Crystal record: Y3Mn2Sb3O14 (R-3m)

The starting structure is Materials Project mp-1216224.

VASP relaxed the atoms and the lattice in PBE+U, with PBE PAW potentials (O, Mn_pv, Y_sv, Sb), a 520 eV cutoff, Gaussian smearing of 0.05 eV, U = 3.9 eV on Mn d and 4×4×4 k-points along the computed cell's own vectors. r2SCAN was run once at that geometry, with no U, from the same starting spins. The spins are collinear and spin–orbit coupling is left out, so no moment has an orbital part. An atom's moment is the part within a sphere round it, so the atoms' moments needn't add up to the cell's. In a test, such moments on V to Ni lay typically 0.2 to 0.4 μB from measured ordered moments. In a test, a search of spin orders like the one below ended with antiparallel spins for three in four known antiferromagnets, and with parallel ones for seven in eight ferromagnets.

Computing times, on virtual CPUs of a shared Intel Xeon server
Method | k-points | Work | Runs | Total CPU time
PBE+U (VASP) | 4×4×4 | 1 cell of 22 atoms, relaxed | 4 | 58 min
r2SCAN (VASP) | 4×4×4 | 1 cell of 22 atoms, fixed geometry | 1 | 40 min
A total includes any relaxation, mostly from another method's geometry, and further runs for band edges, spin states, other properties or references, whose cells and meshes can differ.

The PBE+U formation energy is against the pure elements, each relaxed by the same method but with no U on Mn. It includes the fitted corrections of Wang et al. (2021) that the Materials Project uses: −0.687 eV for each O and −1.668 eV for each Mn. In a test on known compounds, such values lay typically 0.05 eV per atom from measured enthalpies, and over 0.18 in one case of ten. It doesn't show whether the crystal is stable against other compounds.

The crystal is trigonal (R-3m). Its 22-atom cell in extended XYZ format, in Å:
22
Lattice="3.7308 2.154 5.8286 -3.7308 2.154 5.8286 0 -4.308 5.8286" pbc="T T T"
O 0 0 15.393
O 0 0 2.093
O 1.517 -0.876 12.02
O 0 1.751 12.02
O -1.517 -0.876 12.02
O -1.517 0.876 5.466
O 0 -1.751 5.466
O 1.517 0.876 5.466
O -1.699 0.981 9.7
O 0 -1.962 9.7
O 1.699 0.981 9.7
O 1.699 -0.981 7.785
O 0 1.962 7.785
O -1.699 -0.981 7.785
Mn 0 0 0
Mn 0 0 8.743
Y -1.865 1.077 2.914
Y 0 -2.154 2.914
Y 1.865 1.077 2.914
Sb 1.865 -1.077 5.829
Sb 0 2.154 5.829
Sb -1.865 -1.077 5.829

Spin moments in μB, in the same order of atoms:
PBE+U: 0.01 0.01 0.01 0.01 0.01 0.01 0.01 0.01 −0.01 −0.01 −0.01 −0.01 −0.01 −0.01 4.64 −4.61 0.00 0.00 0.00 −0.01 −0.01 −0.01
r2SCAN: 0.02 0.02 0.01 0.01 0.01 0.01 0.01 0.01 −0.02 −0.02 −0.02 −0.02 −0.02 −0.02 4.57 −4.53 0.00 0.00 0.00 −0.01 −0.01 −0.01

Net spin moment of the 22-atom cell: PBE+U gives 0.00 μB, r2SCAN gives 0.00 μB
Formation energy: PBE+U gives −2.735 eV/atom
Volume: PBE+U gives 12.77 Å³ per atom

In PBE+U the state given has antiparallel spins that cancel, and a gap at the computed k-points. Its spins started with sizes of 5 μB on Mn. The crystal was first relaxed from a start with parallel spins, and one other pattern of signs was then tried at that geometry. That lay 2 meV per atom of Mn below the first state, so it was relaxed in its turn and is the one given. The first had parallel spins, with a net moment of 10.00 μB for this cell. So small a difference leaves the true order open. The relaxation kept the symmetry of the atoms and their starting spins. Any distortions of under 0.02 Å were then averaged out.